Relaxed structures: InAlPSb

Biaxial strain was applied to InAlPSb in the (10-10) plane. Positive strain is tensile. Indices refer to the conventional cell of the ordered crystal (P3m1). The atoms and the rest of the lattice relaxed, so that the only stress is the imposed one.

InAlPSb (P3m1), -0.8% biaxial strain in the (10-10) plane, relaxed in r2SCAN:
{"group": "Cm", "cell": {"a": 7.347, "b": 4.185, "c": 7.02, "beta": 90.01}, "sites": [["Al", "2a", 0.0011, 0, 0.4777], ["In", "2a", 0.1664, 0.5, 0.0265], ["P", "2a", 0.1683, 0.5, 0.3896], ["Sb", "2a", 0.4975, 0.5, 0.8542]]}

InAlPSb (P3m1), -0.8% biaxial strain in the (10-10) plane, relaxed in PBE:
{"group": "Cm", "cell": {"a": 7.414, "b": 4.22, "c": 7.076, "beta": 90.02}, "sites": [["Al", "2a", 0.0011, 0, 0.5236], ["In", "2a", 0.1665, 0.5, 0.9727], ["P", "2a", 0.1684, 0.5, 0.6094], ["Sb", "2a", 0.4974, 0.5, 0.1463]]}

InAlPSb (P3m1), -1.6% biaxial strain in the (10-10) plane, relaxed in r2SCAN:
{"group": "Cm", "cell": {"a": 7.391, "b": 4.151, "c": 6.964, "beta": 90.04}, "sites": [["Al", "2a", 0.0025, 0, 0.4768], ["In", "2a", 0.1657, 0.5, 0.0263], ["P", "2a", 0.1704, 0.5, 0.3906], ["Sb", "2a", 0.4946, 0.5, 0.8544]]}

InAlPSb (P3m1), -1.6% biaxial strain in the (10-10) plane, relaxed in PBE:
{"group": "Cm", "cell": {"a": 7.462, "b": 4.186, "c": 7.019, "beta": 90.01}, "sites": [["Al", "2a", 0.0027, 0, 0.4755], ["In", "2a", 0.1657, 0.5, 0.0271], ["P", "2a", 0.1706, 0.5, 0.3916], ["Sb", "2a", 0.4943, 0.5, 0.8538]]}

InAlPSb (P3m1), -2.4% biaxial strain in the (10-10) plane, relaxed in r2SCAN:
{"group": "Cm", "cell": {"a": 7.437, "b": 4.117, "c": 6.907, "beta": 90.06}, "sites": [["Al", "2a", 0.0043, 0, 0.4758], ["In", "2a", 0.1648, 0.5, 0.0261], ["P", "2a", 0.1728, 0.5, 0.3917], ["Sb", "2a", 0.4914, 0.5, 0.8545]]}

InAlPSb (P3m1), -2.4% biaxial strain in the (10-10) plane, relaxed in PBE:
{"group": "Cm", "cell": {"a": 7.51, "b": 4.152, "c": 6.962, "beta": 90.03}, "sites": [["Al", "2a", 0.0048, 0, 0.4744], ["In", "2a", 0.1645, 0.5, 0.0269], ["P", "2a", 0.1733, 0.5, 0.3928], ["Sb", "2a", 0.4908, 0.5, 0.8539]]}

InAlPSb (P3m1), -2.4% biaxial strain in the (10-10) plane, other dimensions held, relaxed in r2SCAN:
{"group": "Cm", "cell": {"a": 7.306, "b": 4.117, "c": 6.907, "beta": 90.0}, "sites": [["Al", "2a", 0.0028, 0, 0.5241], ["In", "2a", 0.1651, 0.5, 0.9726], ["P", "2a", 0.1709, 0.5, 0.6084], ["Sb", "2a", 0.4945, 0.5, 0.1468]]}

InAlPSb (P3m1), -2.4% biaxial strain in the (10-10) plane, other dimensions held, relaxed in PBE:
{"group": "Cm", "cell": {"a": 7.368, "b": 4.152, "c": 6.962, "beta": 90.0}, "sites": [["Al", "2a", 0.0027, 0, 0.5255], ["In", "2a", 0.1653, 0.5, 0.9718], ["P", "2a", 0.1708, 0.5, 0.6073], ["Sb", "2a", 0.4945, 0.5, 0.1474]]}
